Relaxed structures: Mg4STe3

In Mg4STe3, one Te atom in 12 (site 2 of 3) was replaced by Cl, Sb or Bi. All runs used one cell of 32 atoms, in which the atoms and the lattice relaxed.

Mg4STe3 (P3m1), relaxed in PBE:
{"group": "P3m1", "cell": {"a": 4.469, "c": 14.511}, "sites": [["Mg", "1a", 0, 0, 0.2593], ["Mg", "1a", 0, 0, 0.7288], ["Mg", "1c", "2/3", "1/3", 0.5235], ["Mg", "1c", "2/3", "1/3", 0.9945], ["S", "1a", 0, 0, 0.5604], ["Te", "1a", 0, 0, 0.0646], ["Te", "1c", "2/3", "1/3", 0.329], ["Te", "1c", "2/3", "1/3", 0.7999]]}

Cl substituting for Te (site 2 of 3) in Mg4STe3 (P3m1), 1 in 12, relaxed in PBE:
{"group": "P3m1", "cell": {"a": 8.909, "c": 14.588}, "sites": [["Cl", "1a", 0, 0, 0.6951], ["Mg", "1a", 0, 0, 0.0116], ["Mg", "1a", 0, 0, 0.4406], ["Mg", "1c", "2/3", "1/3", 0.2727], ["Mg", "1c", "2/3", "1/3", 0.7418], ["Mg", "3d", 0.0007, 0.5004, 0.0044], ["Mg", "3d", 0.1628, 0.3256, 0.7414], ["Mg", "3d", 0.1707, 0.3413, 0.273], ["Mg", "3d", 0.501, 0.0021, 0.475], ["S", "1c", "2/3", "1/3", 0.4399], ["S", "3d", 0.1665, 0.3331, 0.4409], ["Te", "1a", 0, 0, 0.2075], ["Te", "1c", "2/3", "1/3", 0.9348], ["Te", "3d", 0.0009, 0.5005, 0.6714], ["Te", "3d", 0.1648, 0.3296, 0.9346], ["Te", "3d", 0.5006, 0.0012, 0.198]]}

Sb substituting for Te (site 2 of 3) in Mg4STe3 (P3m1), 1 in 12, spin-polarized, relaxed in PBE:
{"group": "P3m1", "cell": {"a": 8.888, "c": 14.685}, "sites": [["Mg", "1a", 0, 0, 0.008], ["Mg", "1a", 0, 0, 0.4737], ["Mg", "1c", "2/3", "1/3", 0.2729], ["Mg", "1c", "2/3", "1/3", 0.7403], ["Mg", "3d", 0.0021, 0.501, 0.4761], ["Mg", "3d", 0.1653, 0.3305, 0.746], ["Mg", "3d", 0.1677, 0.3353, 0.2703], ["Mg", "3d", 0.5011, 0.0022, 0.0071], ["S", "1c", "2/3", "1/3", 0.4396], ["S", "3d", 0.1685, 0.337, 0.4366], ["Sb", "1a", 0, 0, 0.6641], ["Te", "1a", 0, 0, 0.2003], ["Te", "1c", "2/3", "1/3", 0.933], ["Te", "3d", 0.0016, 0.5008, 0.6702], ["Te", "3d", 0.167, 0.334, 0.9375], ["Te", "3d", 0.5009, 0.0019, 0.1987]]}

Bi substituting for Te (site 2 of 3) in Mg4STe3 (P3m1), 1 in 12, spin-polarized, relaxed in PBE:
{"group": "P3m1", "cell": {"a": 8.9, "c": 14.709}, "sites": [["Bi", "1a", 0, 0, 0.6618], ["Mg", "1a", 0, 0, 0.0086], ["Mg", "1a", 0, 0, 0.4679], ["Mg", "1c", "2/3", "1/3", 0.2736], ["Mg", "1c", "2/3", "1/3", 0.7399], ["Mg", "3d", 0.0023, 0.5012, 0.4765], ["Mg", "3d", 0.1672, 0.3345, 0.7477], ["Mg", "3d", 0.1683, 0.3367, 0.2696], ["Mg", "3d", 0.5015, 0.003, 0.0074], ["S", "1c", "2/3", "1/3", 0.4401], ["S", "3d", 0.169, 0.338, 0.4357], ["Te", "1a", 0, 0, 0.2013], ["Te", "1c", "2/3", "1/3", 0.9327], ["Te", "3d", 0.0017, 0.5008, 0.6705], ["Te", "3d", 0.1671, 0.3342, 0.9388], ["Te", "3d", 0.5014, 0.0028, 0.1986]]}
